Relaxed structures from a DFT study of B on Hf's site in HfO2 (P42/nmc)

They can include metastable forms and reference structures, such as a clean host or a free molecule. Learned potentials proposed many of the starting structures, and made any amorphous part.

A periodic cell (BHf47O96, charge +1), relaxed in r2SCAN:
144
Lattice="0 -7.1528 10.4038 7.1528 -10.7293 0 7.1528 10.7293 0" pbc="T T T"
O 4.386 -2.818 0.203
O 4.48 4.591 0.223
O 8.088 8.032 0.23
O 4.479 -6.299 0.303
O 8.01 -6.208 0.283
O 7.949 -2.598 0.289
O 11.634 -2.637 0.267
O 0.996 0.932 0.347
O 7.921 0.87 0.305
O 11.652 0.881 0.258
O 7.961 4.407 0.319
O 4.261 0.964 0.383
Hf 4.374 -0.961 1.039
Hf 0.82 -0.908 1.185
Hf 4.457 2.827 1.195
Hf 8.077 6.244 1.218
Hf 8.136 -7.954 1.281
Hf 4.456 -4.526 1.321
Hf 8.021 -4.4 1.27
Hf 11.657 -4.402 1.334
Hf 8.202 -0.86 1.331
Hf 11.648 -0.87 1.316
Hf 7.977 2.655 1.377
Hf 11.673 2.65 1.355
O 9.82 -4.38 2.238
O 6.37 -8.262 2.3
O 9.909 -7.965 2.301
O 2.655 -4.575 2.339
O 6.247 -4.524 2.325
O 6.259 -1.171 2.255
O 13.413 -0.954 2.285
O 2.701 -0.701 2.281
O 9.822 2.567 2.296
O 6.339 6.263 2.308
O 9.906 -0.975 2.359
O 6.117 2.514 2.399
O 5.362 -0.062 2.627
O 4.418 -2.753 2.828
O 0.978 -2.621 2.806
O 4.501 4.557 2.849
O 4.479 -6.386 2.888
O 8.046 -6.316 2.904
O 11.663 -2.768 2.912
O 8.013 -2.702 2.892
O 8.053 0.742 2.897
O 11.629 0.834 2.865
O 8.02 4.293 2.923
O 8.143 -10.139 3.066
B 2.078 -0.15 3.418
Hf 13.498 -2.685 3.819
Hf 9.862 -6.43 3.873
Hf 2.678 -6.326 3.942
Hf 6.264 -6.246 3.936
Hf 2.71 -2.79 3.928
Hf 9.835 -2.803 3.923
Hf 6.213 -2.73 3.896
Hf 9.882 0.842 3.912
Hf 6.25 4.531 3.928
Hf 6.259 -9.823 3.966
Hf 6.42 0.976 4.153
O 2.384 -0.73 4.608
O 5.96 -8.031 4.822
O 6.203 -11.711 4.904
O 9.781 -4.626 4.89
O 2.697 -4.499 4.918
O 6.076 -4.459 4.927
O 13.462 -4.414 4.919
O 6.36 -0.982 4.934
O 9.736 -0.949 4.909
O 9.796 2.614 4.915
O 6.404 2.788 4.982
O 9.816 -7.911 5.18
O 0.972 -2.665 5.443
O 4.323 -2.586 5.442
O 4.424 -9.912 5.455
O 4.34 -6.257 5.548
O 7.79 -6.298 5.519
O 11.762 -6.261 5.46
O 8.074 -2.797 5.488
O 11.475 -2.74 5.505
O 4.711 0.912 5.455
O 8.004 0.882 5.53
O 8.138 4.515 5.53
O 7.661 -9.756 5.611
Hf 8.014 -11.568 6.444
Hf 4.499 -8.085 6.478
Hf 11.596 -8.054 6.462
Hf 4.471 -4.466 6.514
Hf 8.082 -4.544 6.514
Hf 11.649 -4.499 6.505
Hf 0.915 -4.424 6.496
Hf 8.101 -0.988 6.463
Hf 11.642 -0.95 6.483
Hf 4.589 -0.841 6.508
Hf 8.155 -8.055 6.554
Hf 8.068 2.728 6.56
O 9.855 -11.638 7.319
O 6.255 -11.624 7.519
O 2.72 -8.033 7.52
O 6.278 -7.98 7.491
O 6.293 -4.487 7.518
O 9.859 -4.489 7.522
O 13.438 -4.501 7.512
O 2.675 -4.434 7.523
O 6.326 -0.907 7.531
O 9.869 -0.885 7.517
O 6.237 2.662 7.545
O 9.908 -8.094 7.664
O 4.499 -9.82 8.033
O 4.513 -2.667 8.045
O 8.039 -13.387 8.059
O 8.084 -9.832 8.109
O 0.906 -6.3 8.127
O 8.114 -6.272 8.101
O 4.474 -6.165 8.137
O 11.632 -6.232 8.067
O 8.082 -2.683 8.094
O 11.649 -2.711 8.099
O 4.489 0.804 8.074
O 8.074 0.921 8.068
Hf 2.709 -9.903 9.038
Hf 2.699 -2.611 9.005
Hf 6.288 -13.394 9.12
Hf 6.267 -9.835 9.064
Hf 9.875 -9.774 9.109
Hf 2.704 -6.21 9.137
Hf 6.293 -6.243 9.053
Hf 9.891 -6.243 9.12
Hf 13.417 -6.222 9.079
Hf 6.288 -2.659 9.106
Hf 9.866 -2.744 9.1
Hf 6.307 0.914 9.057
O 9.764 -11.572 10.03
O 6.001 -8.024 10.046
O 6.288 -15.194 10.114
O 6.267 -11.606 10.114
O 2.716 -8.09 10.086
O 13.509 -8.022 10.118
O 6.169 -4.464 10.126
O 9.802 -4.497 10.136
O 2.669 -4.355 10.084
O 9.761 -0.972 10.106
O 6.308 -0.861 10.107
O 9.797 -8.011 10.21

A periodic cell (BHf47O96, charge +3), relaxed in r2SCAN:
144
Lattice="0 -7.1528 10.4038 7.1528 -10.7293 0 7.1528 10.7293 0" pbc="T T T"
O 8.064 -6.191 0.238
O 4.546 -6.304 0.334
O 4.473 -2.717 0.315
O 8.008 -2.602 0.334
O 11.617 -2.643 0.285
O 7.983 0.935 0.306
O 11.718 0.92 0.274
O 8.021 4.454 0.321
O 4.431 4.553 0.265
O 8.095 7.991 0.282
O 0.954 0.889 0.402
O 4.454 0.916 0.358
Hf 7.999 -7.969 1.197
Hf 8.039 -4.404 1.247
Hf 4.601 2.776 1.232
Hf 4.515 -4.511 1.313
Hf 11.653 -4.395 1.304
Hf 0.776 -0.955 1.274
Hf 4.487 -0.928 1.272
Hf 11.594 -0.866 1.289
Hf 8.105 6.236 1.348
Hf 7.979 -0.824 1.367
Hf 8.134 2.687 1.358
Hf 11.699 2.656 1.371
O 9.802 -4.527 2.311
O 13.337 -1.123 2.279
O 9.832 -0.897 2.314
O 2.685 -0.798 2.322
O 6.318 2.685 2.335
O 6.289 6.231 2.324
O 6.363 -8.215 2.398
O 2.757 -4.485 2.406
O 6.296 -4.474 2.352
O 6.186 -0.647 2.391
O 9.91 2.669 2.361
O 9.79 -8.198 2.663
O 8.084 -6.341 2.797
O 4.466 4.417 2.827
O 4.556 -6.323 2.94
O 11.571 -2.8 2.925
O 0.934 -2.724 2.887
O 4.502 -2.623 2.898
O 8 -2.587 2.917
O 11.667 0.845 2.903
O 8.105 0.924 2.939
O 4.401 1.108 2.916
O 8.114 4.467 2.923
O 8.047 -10.301 3.076
B 2.115 -0.115 3.453
O 3.148 1.457 3.518
Hf 9.852 -6.037 3.847
Hf 6.291 4.465 3.828
Hf 6.347 -6.244 3.893
Hf 2.712 -2.783 3.93
Hf 13.399 -2.704 3.897
Hf 9.812 -2.566 3.931
Hf 9.899 0.927 3.893
Hf 2.75 -6.252 3.99
Hf 6.257 -2.7 3.967
Hf 6.275 -9.78 4.064
Hf 6.321 0.912 4.052
O 2.382 -0.79 4.644
O 6.246 -11.661 4.92
O 13.236 -4.557 4.914
O 9.836 -4.368 4.91
O 6.214 -7.931 5.011
O 2.715 -4.465 5.005
O 6.339 -4.503 4.958
O 6.314 -0.933 4.974
O 9.817 -0.818 4.963
O 9.85 2.661 4.974
O 6.273 2.791 4.971
O 8.277 -6.363 5.418
O 11.294 -6.408 5.439
O 4.549 -9.811 5.518
O 0.865 -2.733 5.482
O 8.083 -2.679 5.536
O 11.6 -2.664 5.525
O 4.409 -2.626 5.493
O 4.701 0.908 5.543
O 7.948 0.934 5.529
O 8.122 4.516 5.537
O 7.802 -9.749 5.601
O 4.392 -6.217 5.568
Hf 8.033 -11.605 6.434
Hf 11.635 -4.508 6.45
Hf 4.446 -8.016 6.543
Hf 8.08 -4.484 6.515
Hf 8.099 -0.874 6.532
Hf 11.664 -0.893 6.545
Hf 4.585 -0.843 6.548
Hf 8.111 2.73 6.53
Hf 11.774 -8.073 6.57
Hf 7.928 -8.043 6.631
Hf 0.944 -4.453 6.599
Hf 4.462 -4.44 6.592
O 9.858 -8.157 7.283
O 9.857 -11.537 7.369
O 6.294 -4.477 7.532
O 9.865 -4.52 7.526
O 13.408 -4.494 7.526
O 6.288 -11.632 7.55
O 2.701 -8.007 7.584
O 6.178 -7.98 7.647
O 2.707 -4.382 7.63
O 6.325 -0.894 7.588
O 9.868 -0.925 7.563
O 6.364 2.737 7.595
O 8.074 -13.386 8.079
O 4.48 -9.861 8.114
O 8.055 -6.292 8.099
O 11.658 -6.311 8.068
O 8.086 -2.726 8.115
O 11.646 -2.703 8.114
O 4.506 -2.628 8.096
O 4.55 0.93 8.109
O 8.105 0.871 8.103
O 8.025 -9.747 8.15
O 0.95 -6.181 8.175
O 4.454 -6.158 8.167
Hf 9.868 -9.774 9.038
Hf 6.292 -13.375 9.083
Hf 2.715 -9.873 9.146
Hf 6.257 -9.815 9.149
Hf 13.438 -6.25 9.112
Hf 9.866 -6.193 9.069
Hf 2.709 -2.652 9.122
Hf 9.869 -2.69 9.115
Hf 6.298 -2.637 9.117
Hf 6.338 0.884 9.133
Hf 2.709 -6.255 9.226
Hf 6.25 -6.244 9.151
O 9.866 -7.988 10.036
O 6.265 -11.611 10.148
O 9.796 -11.544 10.057
O 13.517 -8.042 10.14
O 6.137 -4.425 10.144
O 6.392 -15.176 10.164
O 2.734 -8.075 10.158
O 6.198 -8.035 10.207
O 9.849 -4.478 10.161
O 6.255 -0.874 10.163
O 9.88 -0.944 10.186
O 2.685 -4.413 10.287

A periodic cell (BHf47O96, atomic moments summing to 0.9 μB), relaxed in r2SCAN:
144
Lattice="0 -7.1528 10.4038 7.1528 -10.7293 0 7.1528 10.7293 0" pbc="T T T"
O 8.059 8.018 0.25
O 4.471 -6.289 0.318
O 7.993 -6.227 0.303
O 4.422 -2.74 0.256
O 11.596 -2.658 0.311
O 8.013 -2.638 0.306
O 0.927 0.919 0.337
O 4.358 0.948 0.341
O 7.98 0.886 0.314
O 11.636 0.879 0.289
O 7.994 4.446 0.326
O 4.475 4.525 0.257
Hf 0.776 -0.913 1.181
Hf 4.464 -0.896 1.203
Hf 8.124 -7.976 1.291
Hf 4.46 -4.487 1.297
Hf 8.034 -4.423 1.299
Hf 11.648 -4.437 1.334
Hf 8.128 -0.86 1.337
Hf 11.592 -0.878 1.337
Hf 4.485 2.781 1.251
Hf 8.077 6.255 1.286
Hf 8.026 2.678 1.356
Hf 11.685 2.655 1.361
O 6.284 -1.146 2.22
O 6.361 -8.332 2.293
O 9.897 -7.988 2.297
O 6.237 -4.538 2.326
O 9.824 -4.504 2.273
O 13.381 -1.017 2.28
O 2.621 -0.807 2.269
O 9.838 2.557 2.315
O 6.31 6.217 2.316
O 2.686 -4.556 2.351
O 9.853 -1.012 2.377
O 6.201 2.566 2.364
O 0.935 -2.709 2.843
O 4.412 -2.737 2.848
O 4.493 -6.409 2.902
O 8.016 -6.359 2.93
O 8.04 -2.802 2.929
O 11.634 -2.82 2.931
O 4.817 0.288 2.891
O 8.048 0.751 2.916
O 11.611 0.789 2.897
O 8.065 4.34 2.917
O 4.517 4.481 2.884
O 8.12 -10.167 3.049
B 2.047 -0.191 3.404
Hf 6.213 -2.669 3.834
Hf 9.857 -6.416 3.853
Hf 2.703 -6.326 3.943
Hf 2.687 -2.794 3.94
Hf 13.455 -2.701 3.853
Hf 9.855 0.841 3.934
Hf 6.286 4.495 3.942
Hf 6.242 -9.808 3.983
Hf 6.248 -6.189 3.981
Hf 9.833 -2.805 3.962
Hf 6.345 0.923 4.077
O 2.355 -0.738 4.604
O 5.968 -8.009 4.828
O 6.213 -11.704 4.91
O 9.819 -4.643 4.928
O 2.674 -4.512 4.926
O 6.083 -4.38 4.929
O 13.498 -4.438 4.925
O 9.811 -0.953 4.938
O 9.833 2.624 4.927
O 6.418 2.722 4.946
O 6.365 -0.989 4.95
O 9.812 -7.866 5.202
O 4.457 -9.895 5.491
O 11.822 -6.274 5.497
O 4.387 -6.221 5.542
O 8.154 -2.775 5.525
O 11.539 -2.752 5.518
O 0.975 -2.666 5.481
O 4.268 -2.565 5.467
O 4.718 0.91 5.549
O 8.052 0.862 5.532
O 8.118 4.484 5.535
O 7.671 -9.742 5.616
O 7.759 -6.262 5.556
Hf 8.012 -11.561 6.448
Hf 4.505 -8.058 6.488
Hf 11.59 -8.051 6.496
Hf 11.649 -4.52 6.522
Hf 0.914 -4.444 6.505
Hf 4.48 -4.42 6.509
Hf 8.117 -0.968 6.488
Hf 11.645 -0.949 6.496
Hf 8.058 2.689 6.545
Hf 8.154 -8.039 6.567
Hf 8.09 -4.518 6.551
Hf 4.579 -0.838 6.554
O 9.84 -11.626 7.343
O 6.261 -11.631 7.528
O 2.714 -8.024 7.528
O 6.276 -7.98 7.508
O 6.284 -4.468 7.528
O 9.869 -4.485 7.548
O 13.433 -4.507 7.525
O 2.691 -4.413 7.519
O 9.873 -0.895 7.545
O 6.247 2.665 7.54
O 6.342 -0.903 7.552
O 9.899 -8.104 7.681
O 8.038 -13.41 8.089
O 4.498 -9.814 8.067
O 8.071 -9.824 8.126
O 0.914 -6.274 8.128
O 8.107 -6.263 8.123
O 4.476 -6.188 8.123
O 11.626 -6.241 8.098
O 8.085 -2.696 8.123
O 11.65 -2.698 8.115
O 4.516 -2.648 8.07
O 4.486 0.787 8.132
O 8.085 0.928 8.091
Hf 2.694 -2.655 9.031
Hf 6.286 -13.391 9.129
Hf 2.724 -9.852 9.084
Hf 6.263 -9.82 9.089
Hf 9.855 -9.792 9.147
Hf 2.71 -6.25 9.13
Hf 6.276 -6.242 9.075
Hf 13.428 -6.225 9.093
Hf 6.294 -2.664 9.128
Hf 9.876 -2.708 9.125
Hf 6.308 0.895 9.078
Hf 9.878 -6.242 9.156
O 6.254 -15.191 10.12
O 6.248 -11.599 10.125
O 9.777 -11.613 10.051
O 2.7 -8.066 10.114
O 6.098 -8.021 10.079
O 13.474 -8.038 10.108
O 6.217 -4.462 10.13
O 2.644 -4.406 10.093
O 6.263 -0.872 10.128
O 9.813 -0.928 10.136
O 9.813 -8.016 10.219
O 9.8 -4.476 10.15

A periodic cell (BHf47O96, charge +2, atomic moments summing to 0.9 μB), relaxed in r2SCAN:
144
Lattice="0 -7.1528 10.4038 7.1528 -10.7293 0 7.1528 10.7293 0" pbc="T T T"
O 8.051 -6.173 0.223
O 11.656 0.932 0.245
O 4.428 4.583 0.213
O 4.486 -6.275 0.323
O 4.455 -2.704 0.283
O 7.941 -2.591 0.324
O 11.682 -2.636 0.285
O 8.007 0.913 0.29
O 8.011 4.457 0.327
O 8.063 8.046 0.269
O 0.959 0.943 0.394
O 4.343 0.958 0.478
Hf 8.086 -7.911 1.243
Hf 4.427 2.859 1.246
Hf 4.456 -4.485 1.285
Hf 7.976 -4.403 1.262
Hf 11.647 -4.391 1.298
Hf 0.76 -0.89 1.265
Hf 4.454 -0.916 1.279
Hf 11.588 -0.855 1.26
Hf 8.056 6.279 1.293
Hf 7.974 -0.839 1.357
Hf 8.033 2.681 1.359
Hf 11.696 2.671 1.354
O 9.804 -7.821 2.335
O 9.789 -4.554 2.257
O 6.202 -4.378 2.32
O 13.327 -1.048 2.294
O 2.626 -0.893 2.307
O 9.824 -0.886 2.283
O 9.869 2.657 2.317
O 6.286 6.254 2.306
O 6.375 -8.198 2.373
O 2.7 -4.52 2.371
O 6.202 -0.732 2.383
O 6.176 2.583 2.366
O 7.937 -6.173 2.811
O 4.51 4.527 2.793
O 4.512 -6.342 2.918
O 0.89 -2.758 2.866
O 11.559 -2.805 2.907
O 4.438 -2.617 2.877
O 8.014 -2.64 2.907
O 8.087 0.924 2.922
O 11.659 0.876 2.868
O 8.051 4.378 2.912
O 8.084 -10.258 3.06
O 4.344 0.744 3.065
B 2.164 -0.11 3.458
Hf 9.806 -6.118 3.712
O 3.208 1.017 3.72
Hf 6.253 4.419 3.838
Hf 6.255 -6.286 3.928
Hf 2.663 -2.824 3.894
Hf 13.387 -2.755 3.878
Hf 6.216 -2.726 3.905
Hf 9.804 -2.628 3.94
Hf 9.901 0.899 3.86
Hf 6.285 -9.842 4.007
Hf 2.693 -6.298 3.952
Hf 6.358 0.879 4.063
O 2.275 -0.904 4.644
O 6.215 -11.706 4.903
O 13.205 -4.596 4.889
O 6.314 -4.51 4.938
O 9.832 -4.449 4.869
O 9.801 -0.853 4.924
O 9.845 2.633 4.947
O 6.193 -8.003 4.987
O 2.711 -4.512 4.958
O 6.35 -0.988 4.965
O 6.299 2.751 4.985
O 11.303 -6.483 5.374
O 8.255 -6.424 5.39
O 4.514 -9.862 5.481
O 0.798 -2.802 5.462
O 4.412 -2.654 5.462
O 8.127 -2.732 5.532
O 11.56 -2.717 5.521
O 7.962 0.897 5.521
O 8.119 4.481 5.523
O 7.771 -9.812 5.59
O 4.427 -6.255 5.559
O 4.778 0.854 5.589
Hf 8.009 -11.668 6.41
Hf 11.6 -4.591 6.392
Hf 4.449 -8.085 6.509
Hf 8.104 -4.551 6.462
Hf 8.101 -0.931 6.513
Hf 11.655 -0.941 6.522
Hf 8.1 2.691 6.526
Hf 7.917 -8.094 6.6
Hf 11.772 -8.113 6.559
Hf 0.929 -4.499 6.588
Hf 4.481 -4.466 6.568
Hf 4.611 -0.905 6.558
O 9.852 -8.274 7.206
O 9.85 -11.604 7.351
O 6.268 -11.646 7.527
O 9.86 -4.556 7.502
O 6.327 -4.525 7.509
O 13.371 -4.548 7.488
O 2.705 -4.369 7.546
O 9.864 -0.916 7.539
O 2.705 -8.001 7.56
O 6.169 -7.984 7.619
O 6.344 -0.912 7.586
O 6.358 2.715 7.594
O 11.624 -6.356 8.033
O 8.039 -13.412 8.053
O 4.472 -9.845 8.081
O 8 -9.764 8.143
O 8.08 -6.35 8.078
O 4.534 -2.653 8.067
O 8.093 -2.726 8.109
O 11.63 -2.686 8.112
O 4.55 0.886 8.116
O 8.099 0.892 8.089
O 0.936 -6.176 8.162
O 4.459 -6.121 8.209
Hf 9.853 -9.778 8.99
Hf 6.268 -13.368 9.08
Hf 2.707 -9.836 9.116
Hf 6.285 -6.212 9.12
Hf 9.864 -6.174 9.095
Hf 13.411 -6.201 9.086
Hf 9.866 -2.672 9.117
Hf 2.7 -2.61 9.052
Hf 6.321 -2.649 9.121
Hf 6.333 0.914 9.141
Hf 6.234 -9.791 9.152
Hf 2.701 -6.232 9.216
O 9.783 -11.52 10.029
O 9.884 -8.016 10
O 6.302 -15.158 10.13
O 6.241 -11.606 10.129
O 2.726 -8.057 10.14
O 13.493 -7.992 10.133
O 9.821 -4.456 10.133
O 2.677 -4.376 10.137
O 6.184 -4.435 10.149
O 6.3 -0.875 10.149
O 6.136 -7.988 10.184
O 9.83 -0.906 10.154

A periodic cell (BHf19O40, charge -1), relaxed in r2SCAN:
60
Lattice="3.5764 7.1528 -5.2019 3.5764 7.1528 5.2019 7.1528 -3.5764 -5.2019" pbc="T T T"
O 9.858 2.677 -8.112
O 8.157 4.477 -7.608
Hf 6.348 4.433 -6.659
Hf 9.823 4.513 -6.418
O 6.346 2.683 -5.629
O 9.738 2.626 -5.548
O 6.124 6.107 -5.496
O 13.381 9.854 -5.486
O 9.855 6.355 -5.444
O 8.094 4.512 -4.983
O 7.896 7.958 -5.023
O 8.024 0.817 -4.913
O 11.754 8.047 -4.894
O 4.713 7.988 -4.615
Hf 7.981 2.694 -3.997
Hf 4.45 6.069 -3.968
Hf 8.104 9.705 -3.985
Hf 11.655 9.908 -3.982
Hf 11.543 6.331 -3.865
Hf 8.201 -0.9 -3.79
Hf 4.363 2.479 -3.839
Hf 7.977 6.287 -3.845
O 6.204 2.414 -3.039
O 9.717 2.745 -2.956
O 9.859 10.117 -3.044
O 9.789 6.015 -2.863
O 6.186 6.057 -2.922
O 6.418 10.073 -2.901
O 6.344 -0.963 -2.844
O 2.573 2.572 -2.827
O 8.319 8.048 -2.584
O 7.85 4.353 -2.352
O 11.52 8.013 -2.354
O 4.409 0.798 -2.337
O 8.068 0.807 -2.27
O 4.413 4.364 -2.269
O 8.02 11.87 -2.148
O 4.611 8.167 -1.874
Hf 6.247 0.926 -1.39
Hf 9.662 4.363 -1.43
Hf 2.579 4.446 -1.321
Hf 2.619 0.829 -1.196
Hf 6.122 4.772 -1.213
Hf 9.755 7.915 -1.209
Hf 6.254 11.371 -1.234
B 5.335 8.058 -0.635
O 6.21 2.645 -0.38
O 5.922 6.689 -0.357
O 2.707 2.691 -0.265
O 9.87 6.08 -0.268
O 6.01 9.379 -0.264
O 7.844 4.569 0.198
O 8.285 7.965 0.301
O 4.583 4.502 0.351
O 7.716 11.374 0.353
O 4.218 8.033 0.462
Hf 8.184 6.25 1.342
Hf 4.455 6.197 1.461
O 6.334 6.178 2.257
O 4.432 7.834 3.071

A periodic cell (BHf19O40, charge -1), relaxed in r2SCAN:
60
Lattice="3.5764 7.1528 -5.2019 3.5764 7.1528 5.2019 7.1528 -3.5764 -5.2019" pbc="T T T"
O 9.772 2.351 -8.336
O 8.11 4.431 -7.63
Hf 6.338 4.478 -6.538
Hf 9.867 4.574 -6.468
O 9.602 2.662 -5.73
O 13.483 9.837 -5.678
O 6.33 2.719 -5.555
O 6.178 6.232 -5.487
O 9.789 6.42 -5.53
O 11.804 7.929 -5.063
O 7.924 0.819 -5.009
O 8.027 4.56 -4.962
O 4.34 4.413 -4.913
O 7.719 8.08 -4.617
Hf 8.113 2.668 -4.045
Hf 4.386 6.356 -4.033
Hf 11.517 9.718 -3.984
Hf 8.086 -0.953 -3.903
Hf 11.463 6.229 -3.935
Hf 4.447 2.73 -3.78
Hf 7.842 6.244 -3.78
O 9.916 2.937 -3.155
O 2.564 2.763 -3.008
O 6.261 -0.668 -2.917
O 6.356 2.767 -2.917
O 6.052 5.942 -2.921
O 9.739 6.304 -2.905
O 9.738 9.777 -2.914
O 6.279 10.031 -2.948
O 4.153 8.015 -2.647
O 11.461 8.021 -2.454
O 8.209 1.057 -2.409
O 8.054 4.539 -2.323
O 8.093 11.713 -2.336
O 4.413 4.187 -2.201
O 4.498 1.173 -2.136
O 7.855 7.859 -1.878
Hf 6.417 0.951 -1.477
Hf 9.887 4.401 -1.48
Hf 2.532 4.479 -1.518
Hf 6.238 4.491 -1.367
Hf 6.377 11.326 -1.255
Hf 2.745 0.933 -1.211
Hf 9.798 7.988 -1.247
B 7.141 8.005 -0.63
O 6.57 9.386 -0.38
O 6.214 2.571 -0.278
O 2.76 2.822 -0.323
O 9.751 6.108 -0.301
O 6.463 6.728 -0.211
O 0.995 0.962 0.115
O 7.824 4.389 0.243
O 4.176 8.084 0.233
O 4.787 4.685 0.276
O 8.294 8.04 0.452
Hf 4.437 2.863 1.201
Hf 8.101 6.11 1.231
Hf 4.66 6.434 1.296
O 6.403 6.336 2.382
O 4.561 8.11 2.791

A periodic cell (BHf19O40, charge -1), relaxed in r2SCAN:
60
Lattice="3.5764 7.1528 -5.2019 3.5764 7.1528 5.2019 7.1528 -3.5764 -5.2019" pbc="T T T"
O 9.861 2.911 -7.996
O 10.076 5.89 -8.05
O 7.962 4.485 -7.508
Hf 6.311 4.351 -6.358
Hf 9.791 4.467 -6.371
O 6.493 6.239 -5.662
O 9.61 6.321 -5.556
O 6.416 2.589 -5.41
O 9.829 2.627 -5.406
O 13.38 9.752 -5.343
O 4.616 4.459 -4.96
O 8.174 4.392 -4.891
O 8.071 8.15 -4.802
O 8.133 0.782 -4.732
O 11.361 8.093 -4.716
Hf 8.104 6.283 -3.984
Hf 8.254 -1.047 -3.853
Hf 4.436 2.659 -3.916
Hf 8.09 9.999 -3.927
Hf 4.689 -0.886 -3.812
Hf 8.066 2.605 -3.787
Hf 4.451 6.203 -3.827
Hf 11.722 6.295 -3.831
Hf 11.589 9.889 -3.794
O 6.312 5.736 -3.168
O 9.819 6.436 -2.883
O 6.374 10.159 -2.877
O 2.746 2.551 -2.764
O 9.926 2.639 -2.809
O 6.227 2.759 -2.809
O 9.739 9.65 -2.763
O 5.13 7.846 -2.384
O 4.631 0.785 -2.259
O 4.346 4.489 -2.33
O 8.242 11.728 -2.33
O 8.153 4.349 -2.236
O 7.643 7.719 -2.178
O 11.678 8.062 -2.187
O 8.058 1.023 -2.131
B 6.317 7.359 -1.778
Hf 2.761 0.856 -1.376
Hf 6.262 4.511 -1.394
Hf 9.663 7.94 -1.287
Hf 6.403 11.569 -1.321
Hf 2.658 4.442 -1.17
Hf 9.874 4.35 -1.214
Hf 6.314 1.027 -1.118
O 6.173 6.465 -0.714
O 9.879 6.169 -0.262
O 2.749 2.644 -0.22
O 6.242 2.807 -0.18
O 6.232 10.055 -0.02
O 0.982 0.781 0.27
O 7.987 4.522 0.341
O 4.567 4.588 0.254
O 4.163 8.17 0.333
O 8.322 8.031 0.376
Hf 4.474 6.4 1.259
O 6.329 6.572 2.019
O 4.455 8.086 2.911

A periodic cell (BHf47O96, charge +1), relaxed in r2SCAN:
144
Lattice="0 -7.1528 10.4038 7.1528 -10.7293 0 7.1528 10.7293 0" pbc="T T T"
O 8.041 -6.155 0.208
O 11.673 0.928 0.247
O 4.471 4.521 0.249
O 4.502 -6.27 0.33
O 4.465 -2.68 0.283
O 11.712 -2.66 0.302
O 7.992 -2.601 0.327
O 8.084 0.892 0.276
O 8.065 4.469 0.309
O 8.081 8.052 0.276
O 0.967 0.942 0.417
O 4.412 0.949 0.39
Hf 8.064 -7.904 1.215
Hf 4.47 -4.47 1.282
Hf 7.99 -4.403 1.277
Hf 11.656 -4.44 1.297
Hf 0.823 -0.877 1.321
Hf 4.465 -0.898 1.267
Hf 11.61 -0.868 1.26
Hf 8.063 2.674 1.32
Hf 11.693 2.668 1.347
Hf 4.423 2.769 1.328
Hf 8.086 6.277 1.288
Hf 7.973 -0.84 1.368
O 9.776 -7.691 2.241
O 9.8 -4.53 2.28
O 6.211 -4.341 2.305
O 13.346 -1.01 2.306
O 9.834 -0.892 2.263
O 2.721 -0.778 2.346
O 6.254 2.665 2.327
O 9.879 2.658 2.311
O 6.314 6.275 2.3
O 6.369 -8.177 2.371
O 2.718 -4.489 2.356
O 6.178 -0.686 2.368
O 7.921 -6.133 2.813
O 4.528 4.546 2.834
O 4.523 -6.323 2.912
O 11.581 -2.789 2.911
O 0.924 -2.699 2.854
O 4.455 -2.606 2.884
O 8.012 -2.615 2.909
O 8.072 0.911 2.906
O 11.651 0.873 2.872
O 8.096 4.426 2.893
O 4.349 1.164 3.038
O 8.098 -10.279 3.104
B 2.283 0.024 3.534
Hf 9.806 -6.149 3.715
O 3.123 1.183 3.817
Hf 6.303 4.405 3.815
Hf 2.717 -6.297 3.946
Hf 6.261 -6.335 3.936
Hf 2.687 -2.792 3.903
Hf 6.229 -2.764 3.92
Hf 13.409 -2.773 3.866
Hf 9.816 -2.659 3.925
Hf 9.875 0.88 3.861
Hf 6.293 -9.901 3.992
Hf 6.268 0.862 4.014
O 2.315 -0.913 4.68
O 6.186 -11.745 4.912
O 13.205 -4.613 4.878
O 2.73 -4.511 4.948
O 6.321 -4.548 4.93
O 9.804 -4.468 4.875
O 6.36 -0.998 4.933
O 9.786 -0.885 4.903
O 9.854 2.629 4.933
O 6.182 -8.05 4.983
O 6.286 2.749 4.971
O 8.248 -6.462 5.387
O 11.259 -6.505 5.395
O 4.488 -9.899 5.492
O 4.437 -6.286 5.545
O 0.794 -2.828 5.453
O 8.099 -2.755 5.526
O 11.529 -2.753 5.532
O 4.447 -2.684 5.473
O 7.982 0.889 5.503
O 8.121 4.466 5.513
O 7.742 -9.855 5.612
O 4.837 0.814 5.608
Hf 8.039 -11.703 6.402
Hf 11.589 -4.642 6.373
Hf 4.449 -8.123 6.497
Hf 11.766 -8.143 6.542
Hf 8.107 -4.569 6.458
Hf 11.657 -0.98 6.529
Hf 8.09 -0.935 6.479
Hf 8.087 2.661 6.509
Hf 7.924 -8.131 6.597
Hf 0.913 -4.52 6.586
Hf 4.481 -4.502 6.554
Hf 4.612 -0.932 6.559
O 9.855 -8.329 7.191
O 9.86 -11.639 7.382
O 6.285 -11.666 7.522
O 2.696 -8.027 7.549
O 6.325 -4.576 7.492
O 9.867 -4.578 7.501
O 13.351 -4.561 7.479
O 2.705 -4.413 7.533
O 9.843 -0.927 7.522
O 6.172 -8.019 7.611
O 6.35 -0.966 7.572
O 6.351 2.704 7.588
O 8.051 -13.444 8.049
O 11.619 -6.384 8.032
O 4.472 -9.859 8.091
O 8.089 -6.383 8.07
O 8.095 -2.78 8.105
O 4.538 -2.697 8.081
O 11.629 -2.652 8.126
O 4.561 0.856 8.125
O 8.084 0.883 8.088
O 8.013 -9.781 8.157
O 0.926 -6.183 8.166
O 4.461 -6.156 8.177
Hf 9.866 -9.8 9.005
Hf 6.273 -13.356 9.077
Hf 2.694 -9.825 9.107
Hf 6.243 -9.787 9.145
Hf 6.278 -6.223 9.104
Hf 9.86 -6.186 9.101
Hf 13.399 -6.222 9.087
Hf 6.327 -2.67 9.129
Hf 9.859 -2.664 9.113
Hf 2.716 -2.635 9.063
Hf 2.7 -6.234 9.191
Hf 6.332 0.917 9.161
O 9.843 -11.553 10.049
O 9.939 -8.033 9.979
O 6.313 -15.162 10.113
O 6.239 -11.594 10.126
O 2.714 -8.05 10.146
O 13.505 -7.999 10.145
O 6.285 -4.463 10.129
O 9.855 -4.456 10.123
O 2.664 -4.402 10.111
O 6.316 -0.892 10.141
O 9.852 -0.893 10.14
O 6.194 -7.999 10.183
